Computed properties of Cd2TiO4 (I4/mmm)

Cd2TiO4 was built from Pb2MnO4 (I4/mmm; itself made from Sr2CuO4 by substitution) by replacing Pb by Cd, then replacing Mn by V, then replacing V by Ti.

Method
The geometry is from PBEsol (Quantum ESPRESSO, 50 Ry cutoff) under symmetry constraints. Values from the machine-learned potential PET-MAD-S 1.6 follow a separate relaxation.

Computing times, on virtual CPUs of a shared server
Method | k-points | One run
PBEsol (Quantum ESPRESSO) | 11×11×11 | 92 s on 6 CPUs
PET-MAD-S 1.6 | n/a | under 1 s on 1 CPU
One run is the wall time to compute the 7-atom cell from scratch, at fixed geometry with those k-points, plus any analysis of its bands, orbitals and charges, which differs between methods.

A machine-learned potential finds that this structure, once disturbed, distorts and gains at least 119 meV per atom. In PBEsol, the valence edge lies off the points of symmetry and was only roughly located, which at times puts the hole mass 10% or more off.

Properties
Band gap (eV): PBEsol gives 0.71
Formation energy (eV/atom): PBEsol gives −1.818
Volume per atom (Å³): PBEsol gives 12.05, PET-MAD-S 1.6 gives 12.19
Bulk modulus (GPa): PET-MAD-S 1.6 gives 168
Harmonic-mean electron mass (m_e): PBEsol gives 0.183
Harmonic-mean hole mass (m_e): PBEsol gives 1.47

In PBEsol the gap is indirect; the valence edge is mainly O p; the conduction edge is mainly Cd s and O s.

Stability
At 0 K, PET-MAD-S 1.6 finds it unstable, with imaginary vibration at the zone centre (down to 145i cm⁻¹).

Structure
The crystal is tetragonal (I4/mmm). Its primitive cell in fractional coordinates:
a, b, c = 3.834, 3.834, 6.346 Å; α, β, γ = 107.59°, 72.41°, 90°
O 0 0.5 0
O 0.831 0.169 0.338
O 0.169 0.831 0.662
O 0.5 0 0
Ti 0 0 0
Cd 0.6469 0.3531 0.7061
Cd 0.3531 0.6469 0.2939

Ti has 6 O at 1.92 to 1.94 Å.